Relaxed structures: ZrTiSi2

Films of ZrTiSi2 with (010) faces were cut to different thicknesses. Each has the bulk's composition, and bare surfaces. Indices refer to the conventional cell of the ordered crystal (Pmn21). The in-plane lattice was held at the bulk's, and all atoms relaxed.

The (010) surface of ZrTiSi2 (Pmn21), 6.7 Å film, relaxed in PBEsol (Quantum ESPRESSO):
8
Lattice="5.137 0 0 0 3.6984 0 0 0 18.6914" pbc="T T F"
Zr 1.964 0 6.772
Si 4.474 0 7.32
Si 0.66 1.849 8.081
Ti 3.177 1.849 8.848
Ti 0.609 0 9.843
Si 3.228 0 10.61
Si 1.905 1.849 11.372
Zr 4.532 1.849 11.92

The (010) surface of ZrTiSi2 (Pmn21), 13.4 Å film, relaxed in PBEsol (Quantum ESPRESSO):
16
Lattice="5.137 0 0 0 3.6984 0 0 0 25.39" pbc="T T F"
Zr 1.961 0 6.764
Si 4.473 0 7.331
Si 0.67 1.849 8.071
Ti 3.173 1.849 8.847
Ti 0.656 0 9.846
Si 3.285 0 10.618
Si 1.843 1.849 11.207
Zr 4.485 1.849 12.184
Zr 1.917 0 13.206
Si 4.412 0 14.183
Si 0.717 1.849 14.772
Ti 3.224 1.849 15.544
Ti 0.605 0 16.543
Si 3.239 0 17.319
Si 1.905 1.849 18.059
Zr 4.53 1.849 18.626

The (010) surface of ZrTiSi2 (Pmn21), 20.1 Å film, relaxed in PBEsol (Quantum ESPRESSO):
24
Lattice="5.137 0 0 0 3.6984 0 0 0 32.0886" pbc="T T F"
Zr 1.962 0 6.758
Si 4.473 0 7.337
Si 0.675 1.849 8.069
Ti 3.176 1.849 8.85
Ti 0.657 0 9.842
Si 3.288 0 10.62
Si 1.84 1.849 11.207
Zr 4.485 1.849 12.193
Zr 1.914 0 13.207
Si 4.409 0 14.185
Si 0.725 1.849 14.769
Ti 3.218 1.849 15.545
Ti 0.65 0 16.543
Si 3.293 0 17.32
Si 1.841 1.849 17.903
Zr 4.483 1.849 18.882
Zr 1.916 0 19.896
Si 4.409 0 20.882
Si 0.719 1.849 21.469
Ti 3.226 1.849 22.247
Ti 0.607 0 23.239
Si 3.244 0 24.02
Si 1.904 1.849 24.752
Zr 4.531 1.849 25.33
